Relaxed structures: MnF2

In MnF2, every Mn atom was replaced by Co or Ni. Each began in the structure of MnF2, and the atoms and the lattice relaxed within its symmetry.

MnF2 (P42/mnm), spin-polarized, relaxed in PBE+U (VASP):
{"group": "P4_2/mnm", "cell": {"a": 4.954, "c": 3.336}, "sites": [["F", "4f", 0.1954, 0.8046, 0.5], ["Mn", "2a", 0, 0, 0]]}

CoF2 (P42/mnm), held on the lattice of MnF2, spin-polarized, relaxed in PBEsol (GPAW):
{"group": "P4_2/mnm", "cell": {"a": 4.875, "c": 3.294}, "sites": [["Co", "2a", 0, 0, 0], ["F", "4f", 0.1927, 0.8073, 0.5]]}

CoF2 (P42/mnm), held on the lattice of MnF2, spin-polarized, relaxed in PBE+U (VASP):
{"group": "P4_2/mnm", "cell": {"a": 4.955, "c": 3.336}, "sites": [["Co", "2a", 0, 0, 0], ["F", "4f", 0.1912, 0.8088, 0.5]]}
